Relaxed structures: HfAl

The Al and Hf atoms of HfAl were arranged in different patterns on the sites that they share. All patterns used one cell of 8 atoms, and the atoms and the lattice relaxed.

HfAl (Pmma), relaxed in PBEsol (VASP):
{"group": "Pmma", "cell": {"a": 4.85, "b": 3.005, "c": 5.031}, "sites": [["Al", "2e", 0.25, 0, 0.3302], ["Hf", "2f", 0.25, 0.5, 0.8233]]}

HfAl (Imma), relaxed in PBEsol (VASP):
{"group": "Imma", "cell": {"a": 3.901, "b": 4.116, "c": 9.26}, "sites": [["Al", "4e", 0, 0.25, 0.6323], ["Hf", "4e", 0, 0.25, 0.123]]}

HfAl (P4/mmm), relaxed in PBEsol (VASP):
{"group": "P4/mmm", "cell": {"a": 2.975, "c": 4.131}, "sites": [["Al", "1a", 0, 0, 0], ["Hf", "1d", 0.5, 0.5, 0.5]]}
